Computed properties of Ca2LaGeN (P4/mmm)

The starting structure is a calculated one from the Alexandria database (agm001623813).

Method
We optimised the atoms and lattice with plane-wave r2SCAN in our DFT code, keeping the symmetry. For comparison we relaxed it with PBEsol (our DFT code), the machine-learned potential SevenNet-0 and BLYP (VASP).

Computing times, on virtual CPUs of a shared AMD EPYC server
Method | k-points | One run
r2SCAN (our DFT code) | 8×8×8 | 37 s on 1 CPU
r2SCAN (VASP) | 8×8×8 | not given
PBEsol (our DFT code) | 8×8×8 | 25 s on 1 CPU
BLYP (VASP) | 8×8×8 | not given
MVS (VASP) | 8×8×8 | not given
LAK (VASP) | 8×8×8 | not given
HSE06 (VASP) | 8×8×8 | not given
SevenNet-0 | n/a | under 1 s on 1 CPU
One run is the wall time to compute the 5-atom cell from scratch, at fixed geometry with those k-points, plus any analysis of its bands, orbitals and charges, which differs between methods. HSE06 (VASP) takes its exact exchange from every second k-point along each axis.

A machine-learned potential finds that this structure, once disturbed, distorts and gains at least 8 meV per atom. The density of states is a broadened average over interpolated bands, and can be 20% or more from the value at the Fermi level itself.

Properties
Property | r2SCAN | PBEsol | SevenNet-0 | BLYP
Formation energy (eV/atom) | −1.074 | −0.973 | −0.898 | −0.983
Volume per atom (Å³) | 23.12 | 22.49 | 23.28 | 24.17
Bulk modulus (GPa) | n/a | 70 | 57 | n/a
Density of states within 0.4 eV of E_F (states/eV per atom) | 0.06 | 0.09 | n/a | 0.09
Shear modulus (GPa) | n/a | 54 | 35 | n/a
Debye temperature from elasticity (K) | n/a | 403 | 326 | n/a

It has no band gap in r2SCAN, and the states at the Fermi level are mainly Ge p and La d. It has none in HSE06 either.

Stability
At 0 K, PBEsol finds no imaginary vibration at the zone centre, though SevenNet-0 finds it unstable, with imaginary vibration at the zone centre (down to 118i cm⁻¹).

Structure
{"space_group": "P4/mmm (No. 123)", "abc_angstrom": [4.802, 4.802, 5.013], "angles": [90, 90, 90], "sites": [["N", "1b", 0, 0, 0.5], ["Ca", "2e", 0, 0.5, 0.5], ["Ge", "1c", 0.5, 0.5, 0], ["La", "1a", 0, 0, 0]]}